Trigonal Ga3Al2N4As from first principles

This crystal was modelled from Ga3Al2P4As (R3m; itself made from GaP by substitution) by replacing P by N.

How was it computed?
We optimised the atoms and lattice with plane-wave PBE in our DFT code, keeping the symmetry. For comparison we relaxed it with the machine-learned potential PET-OMAD-S.

Computing times, on virtual CPUs of a shared Intel Xeon (Granite Rapids) server
Method | k-points | One run
PBE (our DFT code) | 10×10×10 | 5.5 min on 1 CPU
r2SCAN+SOC (our DFT code) | 10×10×10 | 17 min on 2 CPUs
HSE06 (our DFT code) | 6×6×6 | 3 min on 6 CPUs
PET-OMAD-S | n/a | under 1 s on 1 CPU
One run is the wall time to compute the 10-atom cell from scratch, at fixed geometry with those k-points, plus any analysis of its bands, orbitals and charges, which differs between methods.

An atom moved by 1.2 Å as the cell relaxed, so its bonds may not be those that it was built with. The cell's proportions changed by 25% as it relaxed. A machine-learned potential finds that this structure, once disturbed, distorts and gains at least 31 meV per atom. The density of states is a broadened average over interpolated bands, and can be 20% or more from the value at the Fermi level itself. The orbitals' densities at the program's own Fermi level add up to more than the PBE density of states. Two such values in three are over 10% too low, and some by half.

Where are the atoms?
data_Ga3Al2N4As
_symmetry_space_group_name_H-M 'R3m'
_symmetry_Int_Tables_number 160
_cell_length_a 3.134
_cell_length_b 3.134
_cell_length_c 47.802
_cell_angle_alpha 90
_cell_angle_beta 90
_cell_angle_gamma 120
loop_
_atom_site_label
_atom_site_fract_x
_atom_site_fract_y
_atom_site_fract_z
Al1 0 0 0.015
Al2 0 0 0.1795
N1 0 0 0.0549
N2 0 0 0.444
N3 0 0 0.8332
N4 0 0 0.6694
Ga1 0 0 0.4027
Ga2 0 0 0.7917
Ga3 0 0 0.6267
As1 0 0 0.2329

What is known of its stability?
At 0 K, PET-OMAD-S finds it unstable against strain.

What does the calculation predict?
Method | Formation energy (eV/atom) | Volume per atom (Å³) | Density of states at E_F (states/eV per atom)
PBE | −0.554 | 13.55 | 0.12
PET-OMAD-S | −0.674 | 13.17 | n/a

It has no band gap in PBE. Local-orbital LDA in the program CP2K disagrees on the formation energy, giving −0.853 eV/atom.